Computed properties of Sn3WS2Se3 (P3m1)

Sn3WS2Se3 was derived from Pt3TeS2Se3 (P3m1; itself made from PtSe2 by substitution) by replacing Pt by Sn, then replacing Te by W.

The geometry is from r2SCAN+rVV10 (our DFT code, 500 eV cutoff) under symmetry constraints. Values from rVV10 (our DFT code) follow a separate relaxation.

Computing times, on virtual CPUs of a shared Intel Xeon server
Method | k-points | One run
r2SCAN+rVV10 (our DFT code) | 9×9×2 | 2 min on 1 CPU
rVV10 (our DFT code) | 9×9×2 | 76 s on 1 CPU
r2SCAN (our DFT code) | 9×9×2 | 83 s on 1 CPU
v2-sregTM (VASP) | 9×9×2 | not given
HSE06 (VASP) | 8×8×2 | not given
One run is the wall time to compute the 9-atom cell from scratch, at fixed geometry with those k-points, plus any analysis of its bands, orbitals and charges, which differs between methods. HSE06 (VASP) takes its exact exchange from every second k-point along each axis.

An atom moved by 1.4 Å as the cell relaxed, so its bonds may not be those that it was built with. A machine-learned potential finds that this structure, once disturbed, distorts and gains at least 32 meV per atom. The formation energy's elemental references include the S8 molecule.

The crystal is trigonal (P3m1). Its primitive cell in POSCAR format:
Sn3WS2Se3
1.0
3.6031 0 0
-1.8016 3.1204 0
0 0 19.2689
S Se W Sn
2 3 1 3
Direct
0 0 0.2501
0.6667 0.3333 0.4044
0.6667 0.3333 0.0897
0 0 0.5666
0.6667 0.3333 0.8178
0 0 0.8905
0.3333 0.6667 0.0025
0.3333 0.6667 0.327
0.3333 0.6667 0.6516

At 0 K, r2SCAN+rVV10 finds no imaginary vibration at the zone centre.

Property | r2SCAN+rVV10 | rVV10
Formation energy (eV/atom) | −0.216 | −0.137
Volume per atom (Å³) | 24.07 | 24.85
Bulk modulus (GPa) | n/a | 34
Shear modulus (GPa) | n/a | 16
Highest TO phonon at Γ (cm⁻¹) | 364 | 330

It has no band gap in r2SCAN+rVV10. It has none in HSE06 either.